Crystal record: TiNbCN (I-4m2)

TiNbCN was modelled from TiNbN2 (P4/mmm; itself made from NbN by substitution) by replacing 50% of the N by C in an ordered pattern.

LDA: plane-wave DFT (VASP), gave the structure
PET-OMat-S: machine-learned potential, relaxed for itself

Computing times, on virtual CPUs of a shared server
Method | k-points | One run
LDA (VASP) | 9×9×9 | 2.4 min on 1 CPU
MS2 (VASP) | 9×9×9 | 7.7 min on 2 CPUs
PET-OMat-S | n/a | under 1 s on 1 CPU
One run is the wall time to compute the 8-atom cell from scratch, at fixed geometry with those k-points, plus any analysis of its bands, orbitals and charges, which differs between methods.

The density of states is a broadened average over interpolated bands, and can be 20% or more from the value at the Fermi level itself. The formation energy's elemental references include diamond-cubic C.

The crystal is tetragonal (I-4m2). Its primitive cell in fractional coordinates:
a, b, c = 4.317, 4.317, 5.292 Å; α, β, γ = 114.07°, 114.07°, 90°
C 0 0 0
C 0.25 0.75 0.5
N 0.5 0.5 0
N 0.75 0.25 0.5
Ti 0.2453 0.2453 0.4907
Ti 0.7547 0.7547 0.5093
Nb 0.0054 0.5054 0.0107
Nb 0.4946 0.9946 0.9893

At 0 K, PET-OMat-S finds no imaginary vibration in a supercell of 64 atoms. Its LDA energy of mixing from TiNbN2 and TiNbC2 in the P4/mmm structure is −28 meV/atom.

Property | Method and value
Formation energy (eV/atom) | LDA gives −1.337, PET-OMat-S gives −1.062
Volume per atom (Å³) | LDA gives 10.07, PET-OMat-S gives 10.67
Bulk modulus (GPa) | PET-OMat-S gives 273
Density of states within 0.4 eV of E_F (states/eV per atom) | LDA gives 0.34

It has no band gap in LDA, and the states at the Fermi level are mainly Ti d and Nb d.